Relaxed structures: InGaAlP3

Films of InGaAlP3 with (010) faces were cut to different thicknesses. Each has the bulk's composition, and bare surfaces. Indices refer to the conventional cell of the ordered crystal (Cm). The in-plane lattice was held at the bulk's, and all atoms relaxed.

The (010) surface of InGaAlP3 (Cm), 3.9 Å film, relaxed in r2SCAN (VASP):
12
Lattice="11.8821 0.0004 0 -0.003 5.6137 0 0 0 14.9739" pbc="T T F"
P -0.002 3.841 6.343
P 3.831 4.073 6.303
P 8.049 4.07 6.291
Al 1.983 3.016 7.222
In 5.942 3.042 7.183
Ga 9.891 3.01 7.21
In 0.002 0.235 7.791
Ga 3.951 0.203 7.764
Al 7.926 0.209 7.752
P 5.94 1.034 8.631
P 2.11 1.263 8.683
P 9.773 1.266 8.671

The (010) surface of InGaAlP3 (Cm), 5.9 Å film, relaxed in r2SCAN (VASP):
18
Lattice="11.8821 0.0004 0 -0.003 5.6137 0 0 0 16.9478" pbc="T T F"
P -0.002 4.065 6.231
P 3.823 4.284 6.331
P 8.054 4.283 6.346
In 5.936 2.997 6.782
Al 1.959 3.012 6.862
Ga 9.922 3.021 6.867
P 5.938 1.066 8.474
P 2.074 1.296 8.474
P 9.811 1.293 8.474
In -0.002 5.402 8.474
Ga 3.931 5.381 8.474
Al 7.947 5.395 8.474
Al 1.959 3.012 10.086
Ga 9.922 3.021 10.081
In 5.936 2.997 10.166
P 3.823 4.284 10.616
P 8.054 4.283 10.602
P -0.002 4.065 10.717

The (010) surface of InGaAlP3 (Cm), 7.9 Å film, relaxed in r2SCAN (VASP):
24
Lattice="11.8821 0.0004 0 -0.003 5.6137 0 0 0 18.9217" pbc="T T F"
P 11.878 4.048 6.23
P 3.814 4.299 6.318
P 8.067 4.284 6.319
In 5.936 3.072 6.875
Al 1.963 3.067 6.971
Ga 9.919 3.059 6.971
In -0.003 5.48 8.348
Al 7.947 5.48 8.347
Ga 3.929 5.488 8.358
P 5.943 1.127 8.464
P 9.803 1.345 8.541
P 2.075 1.356 8.548
P 3.861 4.152 10.38
P 8.014 4.163 10.373
P 0 3.933 10.458
Al 2.007 2.673 10.575
In 5.94 2.674 10.574
Ga 9.871 2.681 10.563
Ga 3.979 0.252 11.951
Al 7.905 0.26 11.951
In 11.878 0.265 12.047
P 2.128 1.477 12.603
P 9.756 1.493 12.603
P 5.938 1.241 12.692
